Relaxed structures: Sb2Se2Te

In Sb2Se2Te, every Sb atom was replaced by Sc, Ga or Bi. Each began in the structure of Sb2Se2Te, and the atoms and the lattice relaxed within its symmetry.

Sb2Se2Te (R-3m), relaxed in rev-vdW-DF2 (VASP):
{"group": "R-3m", "cell": {"a": 4.151, "c": 28.977}, "sites": [["Sb", "6c", 0, 0, 0.4047], ["Se", "6c", 0, 0, 0.2095], ["Te", "3a", 0, 0, 0]]}

Sc2Se2Te (R-3m), relaxed in rev-vdW-DF2 (VASP):
{"group": "R-3m", "cell": {"a": 3.965, "c": 28.817}, "sites": [["Sc", "6c", 0, 0, 0.402], ["Se", "6c", 0, 0, 0.2205], ["Te", "3a", 0, 0, 0]]}
